Relaxed structures: InAlP2

One point defect at a time was put into InAlP2: Al vacancy; H interstitial. The perfect cell has 28 atoms. Its lattice was held, and the atoms relaxed.

A neutral Al vacancy in InAlP2 (R3m), 28-atom cell, relaxed in PBEsol (VASP):
{"group": "R3", "cell": {"a": 10.607, "c": 19.659}, "sites": [["Al", "9b", 0.0493, 0.8053, 0.2419], ["Al", "9b", 0.1477, 0.4251, 0.5794], ["In", "3a", 0, 0, 0.0757], ["In", "9b", 0.0367, 0.8487, 0.743], ["In", "9b", 0.1503, 0.427, 0.071], ["P", "3a", 0, 0, 0.2068], ["P", "3a", 0, 0, 0.5791], ["P", "9b", 0.0536, 0.8162, 0.8737], ["P", "9b", 0.0605, 0.8045, 0.3617], ["P", "9b", 0.1445, 0.4148, 0.6993], ["P", "9b", 0.1544, 0.4447, 0.2026]]}

A neutral H interstitial in InAlP2 (R3m), 28-atom cell, relaxed in PBEsol (VASP):
{"group": "R3", "cell": {"a": 10.607, "c": 19.659}, "sites": [["Al", "3a", 0, 0, 0.8554], ["Al", "9b", 0.0488, 0.8043, 0.5235], ["Al", "9b", 0.1404, 0.4252, 0.8538], ["H", "3a", 0, 0, 0.4242], ["In", "3a", 0, 0, 0.3171], ["In", "9b", 0.0446, 0.8089, 0.0251], ["In", "9b", 0.1473, 0.4298, 0.3564], ["P", "3a", 0, 0, 0.4988], ["P", "3a", 0, 0, 0.975], ["P", "9b", 0.0476, 0.8107, 0.1539], ["P", "9b", 0.0505, 0.8104, 0.6421], ["P", "9b", 0.134, 0.4165, 0.9728], ["P", "9b", 0.1454, 0.4296, 0.4848]]}
